In3AlB2N6 (Amm2)

In3AlB2N6 was modelled from Ga3AlB2N6 (Amm2; itself made from BN by substitution) by replacing Ga by In.

VASP relaxed the cell in rev-vdW-DF2, with PBE PAW potentials (B, N, Al, In_d), a 520 eV cutoff, Gaussian smearing of 0.02 eV. That geometry also served for r2SCAN+rVV10 (VASP).

Computing times, on virtual CPUs of a shared server
Method | k-points | One run
rev-vdW-DF2 (VASP) | 8×8×4 | 2.7 min on 8 CPUs
r2SCAN+rVV10 (VASP) | 8×8×4 | 9.1 min on 6 CPUs
One run is the wall time to compute the 12-atom cell from scratch, at fixed geometry with those k-points, plus any analysis of its bands, orbitals and charges, which differs between methods.

A machine-learned potential finds that this structure, once disturbed, distorts and gains at least 334 meV per atom.

The crystal is orthorhombic, Amm2 (No. 38), with a = 6.295 Å, b = 2.993 Å, c = 17.245 Å. Its sites are B 2b (1/2, 0, 0.0276), 2a (0, 0, 0.6471); N 2a (0, 0, 0.5676), 2b (1/2, 0, 0.1102), 2a (0, 0, 0.1838), 2b (1/2, 0, 0.7766), 2a (0, 0, 0.8781), 2b (1/2, 0, 0.4853); Al 2b (1/2, 0, 0.6704); In 2a (0, 0, 0.9924), 2b (1/2, 0, 0.3610), 2a (0, 0, 0.2999). Al has 3 N at 1.82 to 1.83 Å; In has 3 N at 1.97 to 2.14 Å; B has 3 N at 1.37 to 1.66 Å.

Property | rev-vdW-DF2 | r2SCAN+rVV10
Band gap (eV) | 0.03 | 0.23
Formation energy (eV/atom) | −0.023 | n/a
Volume per atom (Å³) | 13.54 | n/a

The rev-vdW-DF2 gap is so narrow that the bands may be crossed or inverted. The hybrid HSE06@PBE in the program GPAW has no result, as it needs a gap in the underlying bands, and they have none.